Relaxed structures: SrAg2SnS3Se

The S and Se atoms of SrAg2SnS3Se were arranged in different patterns on the sites that they share. All patterns used one cell of 16 atoms with 8 of these sites, and the atoms and the lattice relaxed.

SrAg2SnS3Se (P1), relaxed in r2SCAN (VASP):
16
Lattice="3.7608 -2.9464 5.0643 -4.0705 3.2317 5.0118 -4.8584 -6.2378 -0.0033" pbc="T T T"
S -4.416 -6.499 2.438
Sr -5.921 -3.496 2.529
Sn -3.502 -0.419 2.455
S -2.811 -2.721 2.564
Se -2.679 0.755 4.541
Se -1.193 -5.453 4.566
Ag -2.565 -2.94 5.037
Ag -6.956 -0.713 4.993
Ag -0.611 -0.683 5.021
Ag -1.078 -9.148 5.062
S -5.173 -2.304 5.551
S 1.171 -2.274 5.579
Sn -6.087 -3.395 7.492
S -2.142 -3.238 7.478
S -5.395 -5.697 7.601
Sr -3.647 -0.234 7.569

SrAg2SnS3Se (P1), relaxed in PBEsol (VASP):
16
Lattice="3.7143 -2.9184 5.0036 -3.9886 3.1459 4.8962 -4.8176 -6.172 0.0149" pbc="T T T"
S -4.417 -6.434 2.431
Sn -3.452 -0.444 2.397
Sr -5.848 -3.496 2.504
S -2.76 -2.751 2.509
Se -2.637 0.734 4.492
Se -1.194 -5.385 4.553
Ag -6.842 -0.75 4.883
Ag -0.582 -0.696 4.93
Ag -1.078 -9.031 5.017
Ag -2.521 -2.913 4.956
S -5.074 -2.324 5.411
S 1.186 -2.27 5.457
Sn -5.998 -3.416 7.355
S -2.145 -3.234 7.373
Sr -3.576 -0.296 7.447
S -5.306 -5.723 7.467

SrAg2SnS3Se (P2), relaxed in PBEsol (VASP):
{"group": "P2", "cell": {"a": 7.071, "b": 6.88, "c": 7.821, "beta": 90.35}, "sites": [["Ag", "2e", 0.0173, 0.4939, 0.1851], ["Ag", "2e", 0.4968, 0.986, 0.3084], ["S", "2e", 0.1924, 0.7801, 0.8236], ["S", "2e", 0.1985, 0.1891, 0.1802], ["S", "2e", 0.3051, 0.6934, 0.319], ["Se", "2e", 0.2884, 0.2816, 0.6837], ["Sn", "1a", 0, 0.9898, 0], ["Sn", "1d", 0.5, 0.4905, 0.5], ["Sr", "1b", 0, 0.9699, 0.5], ["Sr", "1c", 0.5, 0.4973, 0]]}

SrAg2SnS3Se (P21), relaxed in PBEsol (VASP):
{"group": "P2_1", "cell": {"a": 6.878, "b": 7.053, "c": 7.841, "beta": 90.24}, "sites": [["Ag", "2a", 0.2366, 0.4826, 0.0636], ["Ag", "2a", 0.2528, 0.5026, 0.4388], ["S", "2a", 0.0407, 0.8078, 0.5678], ["S", "2a", 0.0441, 0.196, 0.9222], ["S", "2a", 0.4538, 0.1962, 0.5645], ["Se", "2a", 0.4515, 0.7851, 0.9292], ["Sn", "2a", 0.2499, 0.0033, 0.7436], ["Sr", "2a", 0.2382, 0.9945, 0.2544]]}
